Relaxed structures: TiSnO4

One point defect at a time was put into TiSnO4: O vacancy (next to 2 Sn and 1 Ti); Sn vacancy. The perfect cell has 24 atoms. Its lattice was held, and the atoms relaxed.

A neutral O vacancy (next to 2 Sn and 1 Ti) in TiSnO4 (Pmn21), 24-atom cell, relaxed in PBEsol (VASP):
23
Lattice="-3.0769 0 -4.6848 3.0769 0 -4.6848 0 -9.3921 0" pbc="T T T"
O 0.011 -2.468 -7.989
O 0.014 -7.391 -7.81
Ti -1.538 -8.266 -6.952
Sn -1.538 -3.419 -6.986
O 0.049 -9.121 -6.064
O 0.028 -4.388 -6.101
O -1.538 -6.93 -5.619
O 1.538 -1.994 -5.58
O -1.538 -1.947 -5.546
Sn 0.095 -5.967 -4.726
Sn 2.982 -5.967 -4.726
Ti 0.063 -1.134 -4.718
Ti 3.014 -1.134 -4.718
O -1.538 -5.031 -3.848
O 1.538 -0.252 -3.758
O -1.538 -0.228 -3.794
O 1.538 -4.888 -3.686
O -0.011 -2.468 -3.304
O -0.014 -7.391 -3.125
Ti -1.538 -8.399 -2.493
Sn -1.538 -3.522 -2.452
O -0.049 -9.121 -1.38
O -0.028 -4.388 -1.416

A neutral Sn vacancy in TiSnO4 (Pmn21), 24-atom cell, spin-polarized, relaxed in PBEsol (VASP):
23
Lattice="-3.0769 0 -4.6848 3.0769 0 -4.6848 0 -9.3921 0" pbc="T T T"
O 0 -2.595 -8.09
O 0 -7.465 -7.918
Sn -1.534 -3.418 -7.014
Sn 1.534 -3.418 -7.014
O 0 -9.161 -6.063
O 0 -4.361 -6.053
O -1.425 -6.929 -5.806
O 1.425 -6.929 -5.806
O -1.473 -1.967 -5.554
O 1.473 -1.967 -5.554
Sn 0 -5.958 -4.764
Ti 0 -1.087 -4.639
O -1.615 -0.252 -3.785
O 1.615 -0.252 -3.785
O -1.337 -5.045 -3.538
O 1.337 -5.045 -3.538
O 0 -7.49 -3.326
O 0 -2.403 -3.238
Ti -1.505 -8.202 -2.364
Ti 1.505 -8.202 -2.364
O 0 -9.197 -1.467
O 0 -4.391 -1.359
Ti 0 -1.036 -0.026
